Y3Ni6Al2 (Im-3m)

The starting structure is Materials Project mp-4577.

VASP relaxed the atoms and the lattice in PBE, with PBE PAW potentials (Al, Ni_pv, Y_sv), a 520 eV cutoff, Gaussian smearing of 0.1 eV and 4×4×4 k-points along the computed cell's own vectors. The spins are collinear and spin–orbit coupling is left out, so no moment has an orbital part. An atom's moment is the part within a sphere round it, so the atoms' moments needn't add up to the cell's.

Computing times, on virtual CPUs of a shared Intel Xeon server
Method | k-points | Work | Runs | Total CPU time
PBE (VASP) | 4×4×4 | 1 cell of 22 atoms, relaxed | 4 | 3.6 h
A total includes any relaxation, mostly from another method's geometry, and further runs for band edges, spin states, other properties or references, whose cells and meshes can differ.

The PBE formation energy is against the pure elements, each relaxed by the same method, and has no fitted corrections. In a test on known compounds, such values lay typically 0.05 eV per atom from measured enthalpies, and over 0.18 in one case of ten. It doesn't show whether the crystal is stable against other compounds.

The crystal is cubic, Im-3m (No. 229), with a = 8.909 Å. These and the sites are of the conventional cell, and the computed one has 22 atoms.

Element | Site | Position | Spin moment in PBE (μB)
Al | 8c | 1/4, 1/4, 1/4 | 0.00
Ni | 24h | 0, 0.3341, 0.3341 | 0.00
Y | 12e | 0, 0, 0.2919 | 0.00

Property | Method and value
Net spin moment of the 22-atom cell | PBE gives 0.00 μB
Formation energy | PBE gives −0.562 eV/atom
Volume | PBE gives 16.07 Å³ per atom

In PBE the state given has no atom with a moment of 0.1 μB or more, and no gap or one of under 0.1 eV. Its spins started with sizes of 1.5 μB on Ni. The crystal was first relaxed from a start with parallel spins, and two other patterns of signs were then tried at that geometry. Both ended with much the same moments as the first. An order that wasn't tried may lie lower. The relaxation kept the symmetry of the atoms and their starting spins. Any distortions of under 0.02 Å were then averaged out.

The measured lattice constant a is 8.915 Å (Crystallography Open Database entry 1523107, 1992), while PBE gives 8.909 Å.